ZnAl2S2Se2 (Cmm2)

The starting structure is that of ZnGa2S4 (P-42m), with Ga replaced by Al and half of the S replaced by Se in one ordered arrangement.

Structure relaxed by LDA in the program VASP. Also run on that structure: the hybrid HSEsol (VASP) and r2SCAN (GPAW). Relaxed separately: the machine-learned potential SevenNet-0+D3(BJ).

Computing times, on virtual CPUs of a shared server
Method | k-points | One run
LDA (VASP) | 5×5×5 | not given
r2SCAN (GPAW) | 5×5×5 | 2.5 min on 2 CPUs
HSEsol (VASP) | 3×3×3 | not given
SevenNet-0+D3(BJ) | n/a | under 1 s on 1 CPU
One run is the wall time to compute the 7-atom cell from scratch, at fixed geometry with those k-points, plus any analysis of its bands, orbitals and charges, which differs between methods.

The HSEsol k-mesh misses a band edge, which was reached by a step of 0.10 eV along the LDA bands. The formation energy's elemental references include the S8 molecule.

Property | Method and value
Band gap (eV) | LDA gives 2.03, HSEsol gives 3.00, r2SCAN gives 2.62
Formation energy (eV/atom) | LDA gives −0.946, SevenNet-0+D3(BJ) gives −0.956
Volume per atom (Å³) | LDA gives 21.16, SevenNet-0+D3(BJ) gives 21.83
Bulk modulus (GPa) | LDA gives 56, SevenNet-0+D3(BJ) gives 50
Harmonic-mean electron mass (m_e) | LDA gives 0.333
Shear modulus (GPa) | LDA gives 31, SevenNet-0+D3(BJ) gives 25

In LDA the gap is indirect; the valence edge is mainly Se p. Local-orbital PBE in the program CP2K disagrees on the harmonic-mean electron mass, giving 0.225 m_e.

At 0 K, LDA finds no imaginary vibration at the zone centre.

The crystal is orthorhombic, Cmm2 (No. 35), with a = 7.362 Å, b = 7.498 Å, c = 5.366 Å. Its sites are Al 4c (1/4, 1/4, 0.510); S 4e (0, 0.259, 0.758); Zn 2a (0, 0, 0.993); Se 4d (0.274, 0, 0.236). Al has 2 S at 2.27 and 2 Se at 2.39 Å; Zn has 2 S at 2.32 and 2 Se at 2.40 Å.